Relaxed structures: La2CoPt3Ge4

In La2CoPt3Ge4, the spins of the Co atoms were started parallel, alternating in sign from one plane of Co to the next, or absent. The atoms, the lattice and the sizes of the moments relaxed in each state.

La2CoPt3Ge4 (P-4m2), spins alternating (001) planes, relaxed in PBEsol (GPAW):
{"group": "P-4m2", "cell": {"a": 4.283, "c": 10.12}, "sites": [["Co", "1a", 0, 0, 0], ["Ge", "1c", 0.5, 0.5, 0.5], ["Ge", "1d", 0, 0, 0.5], ["Ge", "2g", 0, 0.5, 0.1238], ["La", "2g", 0, 0.5, 0.7501], ["Pt", "1b", 0.5, 0.5, 0], ["Pt", "2g", 0, 0.5, 0.3701]]}

La2CoPt3Ge4 (started in P-4m2), spins alternating (100) planes, relaxed in PBEsol (GPAW):
{"group": "Pmm2", "cell": {"a": 4.297, "b": 4.298, "c": 10.059}, "sites": [["Co", "1a", 0, 0, 0.0004], ["Ge", "1a", 0, 0, 0.4999], ["Ge", "1b", 0, 0.5, 0.1226], ["Ge", "1c", 0.5, 0, 0.8772], ["Ge", "1d", 0.5, 0.5, 0.4999], ["La", "1b", 0, 0.5, 0.7499], ["La", "1c", 0.5, 0, 0.2503], ["Pt", "1b", 0, 0.5, 0.3705], ["Pt", "1c", 0.5, 0, 0.6293], ["Pt", "1d", 0.5, 0.5, 0.9999]]}

La2CoPt3Ge4 (P-4m2), spins alternating (110) planes, relaxed in PBEsol (GPAW):
{"group": "P-4m2", "cell": {"a": 4.285, "c": 10.114}, "sites": [["Co", "1a", 0, 0, 0], ["Ge", "1c", 0.5, 0.5, 0.5], ["Ge", "1d", 0, 0, 0.5], ["Ge", "2g", 0, 0.5, 0.8754], ["La", "2g", 0, 0.5, 0.2486], ["Pt", "1b", 0.5, 0.5, 0], ["Pt", "2g", 0, 0.5, 0.6288]]}

La2CoPt3Ge4 (P-4m2), no spin, relaxed in PBEsol (GPAW):
{"group": "P-4m2", "cell": {"a": 4.279, "c": 10.12}, "sites": [["Co", "1a", 0, 0, 0], ["Ge", "1c", 0.5, 0.5, 0.5], ["Ge", "1d", 0, 0, 0.5], ["Ge", "2g", 0, 0.5, 0.8768], ["La", "2g", 0, 0.5, 0.2503], ["Pt", "1b", 0.5, 0.5, 0], ["Pt", "2g", 0, 0.5, 0.6306]]}
